CdPb3Zn2O6 (Cmm2)

CdPb3Zn2O6 was built from MgSn3Zn2O6 (Cmm2; itself made from SnO by substitution) by replacing Mg by Cd, then replacing Sn by Pb.

VASP relaxed the cell in r2SCAN+rVV10, with PBE PAW potentials (O, Zn, Cd, Pb_d), a 520 eV cutoff, Gaussian smearing of 0.1 eV. That geometry also served for G0W0@r2SCAN (VASP). A copy was also relaxed with rev-vdW-DF2 (VASP).

Computing times, on virtual CPUs of a shared Intel Xeon server
Method | k-points | One run
r2SCAN+rVV10 (VASP) | 6×6×7 | 5.3 min on 16 CPUs
rev-vdW-DF2 (VASP) | 6×6×7 | 2.5 min on 16 CPUs
MS1 (VASP) | 6×6×7 | 7.2 min on 8 CPUs
HSE06 (VASP) | 3×3×4 | 27 min on 16 CPUs
G0W0@r2SCAN (VASP) | 2×2×3 | 13 min on 16 CPUs
evGW@r2SCAN (VASP) | 2×2×3 | 54 min on 16 CPUs
One run is the wall time to compute the 12-atom cell from scratch, at fixed geometry with those k-points, plus any analysis of its bands, orbitals and charges, which differs between methods.

A machine-learned potential finds that this structure, once disturbed, distorts and gains at least 42 meV per atom. The G0W0@r2SCAN gap is rough, as its basis and k-mesh aren't fully converged. Spin-orbit coupling is left out of the properties listed below, though the crystal holds Pb.

data_CdPb3Zn2O6
_symmetry_space_group_name_H-M 'Cmm2'
_symmetry_Int_Tables_number 35
_cell_length_a 5.724
_cell_length_b 17.271
_cell_length_c 4.103
_cell_angle_alpha 90
_cell_angle_beta 90
_cell_angle_gamma 90
loop_
_atom_site_label
_atom_site_fract_x
_atom_site_fract_y
_atom_site_fract_z
O1 0.2523 0.0884 0.9743
O2 0.25 0.25 0.9612
Cd1 0 0.5 0.1514
Zn1 0 0.3314 0.8945
Pb1 0 0.1694 0.2652
Pb2 0 0 0.7098

Property | Method and value
Band gap (eV) | r2SCAN+rVV10 gives 1.05, G0W0@r2SCAN gives 1.59, rev-vdW-DF2 gives 0.91
Formation energy (eV/atom) | r2SCAN+rVV10 gives −1.176, rev-vdW-DF2 gives −1.117
Volume per atom (Å³) | r2SCAN+rVV10 gives 16.90, rev-vdW-DF2 gives 17.47
Harmonic-mean electron mass (m_e) | r2SCAN+rVV10 gives 0.648, rev-vdW-DF2 gives 0.660

In r2SCAN+rVV10 the gap is indirect; the valence edge is mainly O p. evGW@r2SCAN tends to overestimate gaps. The self-consistent evGW@r2SCAN in the program VASP gives a band gap of 1.92 eV.